Magnetic moments of SrNiInF7 (C2/c)

The starting structure is that of BaCuInF7 (C2/c), with Cu replaced by Ni, and Ba replaced by Sr.

VASP relaxed the atoms and the lattice in PBE+U, with PBE PAW potentials (F, Ni_pv, Sr_sv, In_d), a 520 eV cutoff, Gaussian smearing of 0.05 eV, U = 6.2 eV on Ni d and 4×4×4 k-points along the computed cell's own vectors. r2SCAN was run once at that geometry, with no U, from the same starting spins. The spins are collinear and spin–orbit coupling is left out, so no moment has an orbital part. An atom's moment is the part within a sphere round it, so the atoms' moments needn't add up to the cell's. In a test, such moments on V to Ni lay typically 0.2 to 0.4 μB from measured ordered moments. In a test, a search of spin orders like the one below ended with antiparallel spins for three in four known antiferromagnets, and with parallel ones for seven in eight ferromagnets.

Computing times, on virtual CPUs of a shared server
Method | k-points | Work | Runs | Total CPU time
PBE+U (VASP) | 4×4×4 | 1 cell of 20 atoms, relaxed | 3 | 2.8 h
r2SCAN (VASP) | 4×4×4 | 1 cell of 20 atoms, fixed geometry | 1 | 98 min
A total includes any relaxation, mostly from another method's geometry, and further runs for band edges, spin states, other properties or references, whose cells and meshes can differ.

The PBE+U formation energy is against the pure elements, each relaxed by the same method but with no U on Ni. It includes the fitted corrections of Wang et al. (2021) that the Materials Project uses: −0.462 eV for each F and −2.541 eV for each Ni. In a test on known compounds, such values lay typically 0.05 eV per atom from measured enthalpies, and over 0.18 in one case of ten. It doesn't show whether the crystal is stable against other compounds.

The crystal is monoclinic, C2/c (No. 15), with a = 9.503 Å, b = 9.471 Å, c = 7.656 Å, β = 128.0°. These and the sites are of the conventional cell, and the computed one has 20 atoms.

Element | Site | Position | Spin moment in PBE+U (μB) | Spin moment in r2SCAN (μB)
F | 8f | 0.2929, 0.3693, 0.3073 | 0.02 | 0.04
F | 4e | 0, 0.1208, 1/4 | 0.03 | 0.05
F | 8f | 0.1549, 0.1436, 0.0190 | 0.02 | 0.04
F | 8f | 0.0889, 0.4012, 0.4827 | 0.00 | 0.00
Ni | 4a | 0, 0, 0 | 1.84 | 1.76
Sr | 4e | 0, 0.6461, 1/4 | 0.00 | 0.00
In | 4d | 1/4, 3/4, 0 | 0.00 | 0.00

Net spin moment of the 20-atom cell: PBE+U gives 4.00 μB, r2SCAN gives 4.00 μB
Formation energy: PBE+U gives −3.058 eV/atom
Volume: PBE+U gives 13.58 Å³ per atom

In PBE+U the state given has parallel spins, and a gap at the computed k-points. Its spins started with sizes of 3 μB on Ni. The crystal was first relaxed from a start with parallel spins, and one other pattern of signs was then tried at that geometry. The first state is the one given. The other had antiparallel spins that cancel, and lay within 1 meV per atom of Ni of it, above or below. So small a difference leaves the true order open. The relaxation kept the symmetry of the atoms and their starting spins. Any distortions of under 0.02 Å were then averaged out.